Relaxed structures: Au3GeSb

Films of Au3GeSb were cut with (010), (100) or (110) faces. Each has the bulk's composition, and bare surfaces. Indices refer to the conventional cell of the ordered crystal (P-1). The in-plane lattice was held at the bulk's, and all atoms relaxed.

The (100) surface of Au3GeSb (P-1), 8.5 Å film, relaxed in PBEsol:
20
Lattice="7.589 0.0001 0 -1.7038 6.5521 0 0 0 20.5806" pbc="T T F"
Ge 6.535 2.275 6.884
Sb 4.348 4.411 7.098
Au -0.608 4.865 7.673
Au 4.218 1.855 8.115
Au 1.534 0.985 8.36
Sb 1.897 5.624 8.36
Au 6.469 0.3 8.745
Ge -0.052 2.872 9.322
Au 2.427 3.226 9.845
Au 5.057 4.144 9.785
Au 3.465 0.514 10.735
Au -0.869 6.147 10.796
Ge 5.944 0.867 11.259
Au -0.577 3.439 11.836
Au 4.357 2.754 12.221
Sb 2.291 4.667 12.22
Au 1.674 1.884 12.465
Au 4.796 5.426 12.908
Sb -0.16 5.88 13.483
Ge 6.946 1.464 13.697

The (100) surface of Au3GeSb (P-1), 8.5 Å film, relaxed in r2SCAN:
20
Lattice="7.6262 -0.0537 0 -1.7586 6.7587 0 0 0 20.5806" pbc="T T F"
Ge 6.527 2.621 6.592
Au -0.349 5.099 7.525
Au 4.145 2.161 7.619
Sb 4.582 4.813 7.558
Au 1.519 1.289 8.12
Sb 1.899 6.364 8.305
Au 6.493 0.895 8.614
Ge 0.091 3.245 9.298
Au 2.627 3.414 9.729
Au 5.309 3.978 10.061
Au -1.173 6.589 10.519
Au 3.267 0.394 10.852
Ge 5.803 0.564 11.282
Au -0.598 2.913 11.967
Sb 2.237 4.203 12.275
Au 4.375 2.52 12.461
Au 1.75 1.648 12.961
Sb -0.447 5.754 13.023
Au 4.485 5.468 13.056
Ge 6.994 1.133 13.989
